Relaxed structures: KSrCl3

In KSrCl3, every Cl atom was replaced by Br or I. Each began in the structure of KSrCl3, and the atoms and the lattice relaxed within its symmetry.

KSrCl3 (P4/mbm), unstable to distortion according to a learned potential, relaxed in PBE (VASP):
{"group": "P4/mbm", "cell": {"a": 7.74, "c": 5.691}, "sites": [["Cl", "2a", 0, 0, 0], ["Cl", "4h", 0.1661, 0.3339, 0.5], ["K", "2d", 0, 0.5, 0], ["Sr", "2b", 0, 0, 0.5]]}

KSrI3 (P4/mbm), unstable to distortion according to a learned potential, relaxed in PBE (VASP):
{"group": "P4/mbm", "cell": {"a": 8.791, "c": 6.45}, "sites": [["I", "2a", 0, 0, 0], ["I", "4h", 0.1663, 0.3337, 0.5], ["K", "2d", 0, 0.5, 0], ["Sr", "2b", 0, 0, 0.5]]}

KSrBr3 (P4/mbm), held on the lattice of KSrCl3, relaxed in PBE (VASP):
{"group": "P4/mbm", "cell": {"a": 7.74, "c": 5.691}, "sites": [["Br", "2a", 0, 0, 0], ["Br", "4h", 0.1593, 0.3407, 0.5], ["K", "2d", 0, 0.5, 0], ["Sr", "2b", 0, 0, 0.5]]}
